Relaxed structures: CuO

A uniaxial stress strained CuO along [100]. Positive strain is tensile. The atoms and the rest of the lattice relaxed, so that the only stress is the imposed one.

CuO (Cmce), unstable to distortion according to a learned potential, relaxed in r2SCAN (VASP):
{"group": "Cmce", "cell": {"a": 3.892, "b": 5.406, "c": 7.819}, "sites": [["Cu", "8f", 0, 0.2355, 0.1257], ["O", "8f", 0, 0.2263, 0.8749]]}

CuO (Cmce), unstable to distortion according to a learned potential, relaxed in PBEsol (VASP):
{"group": "Cmce", "cell": {"a": 3.866, "b": 5.325, "c": 7.831}, "sites": [["Cu", "8f", 0, 0.226, 0.1267], ["O", "8f", 0, 0.2115, 0.8746]]}

CuO (Cmce), -0.5% uniaxial strain along [100], relaxed in r2SCAN (VASP):
{"group": "Cmce", "cell": {"a": 3.872, "b": 5.424, "c": 7.834}, "sites": [["Cu", "8f", 0, 0.2346, 0.1258], ["O", "8f", 0, 0.2252, 0.8749]]}

CuO (Cmce), -0.5% uniaxial strain along [100], relaxed in PBEsol (VASP):
{"group": "Cmce", "cell": {"a": 3.847, "b": 5.339, "c": 7.849}, "sites": [["Cu", "8f", 0, 0.2249, 0.1268], ["O", "8f", 0, 0.2108, 0.8747]]}

CuO (Cmce), +0.5% uniaxial strain along [100], relaxed in r2SCAN (VASP):
{"group": "Cmce", "cell": {"a": 3.911, "b": 5.386, "c": 7.806}, "sites": [["Cu", "8f", 0, 0.2362, 0.1255], ["O", "8f", 0, 0.2276, 0.8748]]}

CuO (Cmce), +0.5% uniaxial strain along [100], relaxed in PBEsol (VASP):
{"group": "Cmce", "cell": {"a": 3.886, "b": 5.306, "c": 7.816}, "sites": [["Cu", "8f", 0, 0.227, 0.1266], ["O", "8f", 0, 0.2121, 0.8746]]}

CuO (Cmce), +1% uniaxial strain along [100], relaxed in r2SCAN (VASP):
{"group": "Cmce", "cell": {"a": 3.931, "b": 5.361, "c": 7.794}, "sites": [["Cu", "8f", 0, 0.237, 0.1256], ["O", "8f", 0, 0.2285, 0.8749]]}

CuO (Cmce), +1% uniaxial strain along [100], relaxed in PBEsol (VASP):
{"group": "Cmce", "cell": {"a": 3.905, "b": 5.286, "c": 7.802}, "sites": [["Cu", "8f", 0, 0.228, 0.1265], ["O", "8f", 0, 0.2128, 0.8746]]}

CuO (Cmce), +1% uniaxial strain along [100], other dimensions held, relaxed in r2SCAN (VASP):
{"group": "Cmce", "cell": {"a": 3.931, "b": 5.409, "c": 7.82}, "sites": [["Cu", "8f", 0, 0.2385, 0.1253], ["O", "8f", 0, 0.2291, 0.8748]]}

CuO (Cmce), +1% uniaxial strain along [100], other dimensions held, relaxed in PBEsol (VASP):
{"group": "Cmce", "cell": {"a": 3.905, "b": 5.325, "c": 7.831}, "sites": [["Cu", "8f", 0, 0.2276, 0.1265], ["O", "8f", 0, 0.2135, 0.8747]]}
